Relaxed structures: LaIr4B4

Films of LaIr4B4 with (001) faces were cut to different thicknesses. Each has the bulk's composition, and bare surfaces. The in-plane lattice was held at the bulk's, and all atoms relaxed.

LaIr4B4 (P42/n), relaxed in r2SCAN:
{"group": "P4_2/n", "origin": 2, "cell": {"a": 7.718, "c": 3.959}, "sites": [["B", "8g", 0.0296, 0.9083, 0.3552], ["Ir", "8g", 0.0909, 0.6409, 0.3559], ["La", "2a", 0.25, 0.25, 0.25]]}

LaIr4B4 (P42/n), relaxed in PBEsol:
{"group": "P4_2/n", "origin": 2, "cell": {"a": 7.659, "c": 3.954}, "sites": [["B", "8g", 0.0299, 0.9084, 0.3563], ["Ir", "8g", 0.0928, 0.64, 0.3568], ["La", "2a", 0.25, 0.25, 0.25]]}

The (001) surface of LaIr4B4 (P42/n), 4.0 Å film, relaxed in r2SCAN:
18
Lattice="7.718 0 0 0 7.718 0 0 0 15.8218" pbc="T T F"
B 1.976 2.843 6.72
B 5.742 4.875 6.72
B 4.891 1.253 6.927
Ir 6.099 2.89 6.949
Ir 1.619 4.828 6.949
B 2.827 6.465 6.927
La 0 0 6.983
Ir 2.891 1.129 7.246
Ir 4.827 6.589 7.246
Ir 0.968 2.73 8.576
Ir 6.75 4.988 8.576
La 3.859 3.859 8.839
Ir 5.478 0.969 8.873
B 6.686 2.606 8.895
B 1.032 5.112 8.895
Ir 2.24 6.749 8.873
B 1.883 1.016 9.102
B 5.835 6.702 9.102

The (001) surface of LaIr4B4 (P42/n), 4.0 Å film, relaxed in PBEsol:
18
Lattice="7.6594 0 0 0 7.6594 0 0 0 15.8218" pbc="T T F"
B 1.903 2.823 6.715
B 5.756 4.836 6.715
B 4.878 1.247 6.885
B 2.781 6.412 6.885
Ir 6.13 2.857 6.955
Ir 1.529 4.803 6.955
La 0 0 7.058
Ir 2.875 1.126 7.225
Ir 4.784 6.533 7.225
Ir 0.954 2.703 8.597
Ir 6.705 4.956 8.597
La 3.83 3.83 8.764
Ir 5.359 0.973 8.866
B 6.611 2.583 8.937
B 1.049 5.077 8.937
Ir 2.301 6.687 8.866
B 1.927 1.006 9.106
B 5.733 6.653 9.106

The (001) surface of LaIr4B4 (P42/n), 5.9 Å film, relaxed in r2SCAN:
27
Lattice="7.718 0 0 0 7.718 0 0 0 17.799" pbc="T T F"
B 2.115 2.765 6.712
Ir 6.312 3.041 6.735
Ir 1.406 4.678 6.735
B 5.603 4.953 6.712
La 0 0 6.807
B 5.047 1.509 7.259
B 2.671 6.209 7.259
Ir 3.003 1.125 7.388
Ir 4.715 6.593 7.388
Ir 0.768 2.567 8.431
Ir 6.95 5.151 8.431
B 6.441 2.108 8.532
B 1.277 5.61 8.532
La 3.859 3.859 8.9
B 2.108 1.277 9.267
B 5.61 6.441 9.267
Ir 5.151 0.768 9.368
Ir 2.567 6.95 9.368
Ir 6.593 3.003 10.411
Ir 1.125 4.715 10.411
B 1.509 2.671 10.54
B 6.209 5.047 10.54
La 0 0 10.992
Ir 3.041 1.406 11.064
B 4.953 2.115 11.087
B 2.765 5.603 11.087
Ir 4.678 6.312 11.064

The (001) surface of LaIr4B4 (P42/n), 5.9 Å film, relaxed in PBEsol:
27
Lattice="7.6594 0 0 0 7.6594 0 0 0 17.799" pbc="T T F"
B 2.107 2.748 6.703
Ir 6.275 3.011 6.728
Ir 1.384 4.648 6.728
B 5.553 4.911 6.703
La 0 0 6.854
B 5.02 1.458 7.255
B 2.64 6.202 7.255
Ir 2.968 1.089 7.385
Ir 4.691 6.57 7.385
Ir 0.776 2.571 8.422
Ir 6.883 5.089 8.422
B 6.393 2.098 8.531
B 1.266 5.562 8.531
La 3.83 3.83 8.9
B 2.098 1.266 9.268
B 5.562 6.393 9.268
Ir 5.089 0.776 9.377
Ir 2.571 6.883 9.377
Ir 6.57 2.968 10.414
Ir 1.089 4.691 10.414
B 1.458 2.64 10.544
B 6.202 5.02 10.544
La 0 0 10.945
Ir 3.011 1.384 11.071
B 4.911 2.107 11.096
B 2.748 5.553 11.096
Ir 4.648 6.275 11.071

The (001) surface of LaIr4B4 (P42/n), 7.9 Å film, relaxed in r2SCAN:
36
Lattice="7.718 0 0 0 7.718 0 0 0 19.7762" pbc="T T F"
La 0 0 6.712
B 1.996 2.726 6.713
Ir 6.371 3.053 6.732
Ir 1.347 4.665 6.732
B 5.722 4.992 6.713
B 5.039 1.515 7.229
B 2.679 6.203 7.229
Ir 2.966 1.105 7.395
Ir 4.752 6.613 7.395
B 6.425 2.054 8.477
Ir 0.765 2.519 8.504
Ir 6.954 5.199 8.504
B 1.293 5.664 8.477
La 3.859 3.859 8.708
B 2.186 1.223 9.337
B 5.532 6.495 9.337
Ir 5.025 0.833 9.377
Ir 2.693 6.885 9.377
B 1.673 2.636 10.439
Ir 6.552 3.026 10.4
Ir 1.166 4.692 10.4
B 6.045 5.082 10.439
La 0 0 11.068
Ir 3.095 1.34 11.272
B 5.152 1.805 11.299
B 2.566 5.913 11.299
Ir 4.624 6.378 11.272
Ir 0.893 2.754 12.381
Ir 6.825 4.964 12.381
B 6.538 2.344 12.547
B 1.18 5.374 12.547
Ir 5.206 0.806 13.044
Ir 2.512 6.912 13.044
B 1.863 1.133 13.063
La 3.859 3.859 13.065
B 5.856 6.585 13.063

The (001) surface of LaIr4B4 (P42/n), 7.9 Å film, relaxed in PBEsol:
36
Lattice="7.6594 0 0 0 7.6594 0 0 0 19.7762" pbc="T T F"
B 1.972 2.702 6.697
Ir 6.34 3.028 6.723
Ir 1.319 4.631 6.723
B 5.687 4.958 6.697
La 0 0 6.763
B 5.01 1.469 7.227
B 2.649 6.191 7.227
Ir 2.931 1.069 7.393
Ir 4.729 6.59 7.393
B 6.373 2.044 8.473
Ir 0.769 2.521 8.498
Ir 6.891 5.138 8.498
B 1.287 5.616 8.473
La 3.83 3.83 8.685
B 2.172 1.214 9.34
B 5.488 6.445 9.34
Ir 4.976 0.835 9.383
Ir 2.683 6.824 9.383
B 1.658 2.615 10.437
Ir 6.513 2.995 10.393
Ir 1.146 4.665 10.393
B 6.001 5.044 10.437
La 0 0 11.092
Ir 3.061 1.309 11.278
B 5.117 1.786 11.304
B 2.543 5.874 11.304
Ir 4.598 6.351 11.278
Ir 0.899 2.761 12.383
Ir 6.76 4.899 12.383
B 6.479 2.361 12.549
B 1.18 5.298 12.549
La 3.83 3.83 13.014
Ir 5.149 0.801 13.054
B 1.858 1.128 13.08
B 5.802 6.531 13.08
Ir 2.511 6.858 13.054
